Relaxed structures: W3GeSi5

Biaxial strain was applied to W3GeSi5 in the (001) plane. Positive strain is tensile. Indices refer to the conventional cell of the ordered crystal (Fmm2). On the tetragonal axes of the simpler crystal in which Si and Ge aren't told apart, (001) is of the type {001}. The atoms and the rest of the lattice relaxed, so that the only stress is the imposed one.

W3GeSi5 (Fmm2), +1.5% biaxial strain in the (001) plane, relaxed in PBEsol:
{"group": "Fmm2", "cell": {"a": 4.624, "b": 13.871, "c": 7.833}, "sites": [["Ge", "4a", 0, 0, 0.3336], ["Si", "4a", 0, 0, 0.0024], ["Si", "8c", 0, 0.1663, 0.8308], ["Si", "8c", 0, 0.1688, 0.5023], ["W", "4a", 0, 0, 0.6677], ["W", "8c", 0, 0.1678, 0.1651]]}

W3GeSi5 (Fmm2), +3% biaxial strain in the (001) plane, relaxed in PBEsol:
{"group": "Fmm2", "cell": {"a": 4.692, "b": 14.076, "c": 7.797}, "sites": [["Ge", "4a", 0, 0, 0.6668], ["Si", "4a", 0, 0, 0.9976], ["Si", "8c", 0, 0.1662, 0.1694], ["Si", "8c", 0, 0.169, 0.4975], ["W", "4a", 0, 0, 0.3322], ["W", "8c", 0, 0.1678, 0.8348]]}

W3GeSi5 (Fmm2), +4.5% biaxial strain in the (001) plane, relaxed in PBEsol:
{"group": "Fmm2", "cell": {"a": 4.76, "b": 14.281, "c": 7.765}, "sites": [["Ge", "4a", 0, 0, 0.3328], ["Si", "4a", 0, 0, 0.0025], ["Si", "8c", 0, 0.1661, 0.8304], ["Si", "8c", 0, 0.1692, 0.5027], ["W", "4a", 0, 0, 0.668], ["W", "8c", 0, 0.168, 0.1653]]}

W3GeSi5 (Fmm2), +4.5% biaxial strain in the (001) plane, other dimensions held, relaxed in PBEsol:
{"group": "Fmm2", "cell": {"a": 4.76, "b": 14.281, "c": 7.875}, "sites": [["Ge", "4a", 0, 0, 0.3329], ["Si", "4a", 0, 0, 0.003], ["Si", "8c", 0, 0.1661, 0.83], ["Si", "8c", 0, 0.1692, 0.503], ["W", "4a", 0, 0, 0.668], ["W", "8c", 0, 0.168, 0.165]]}
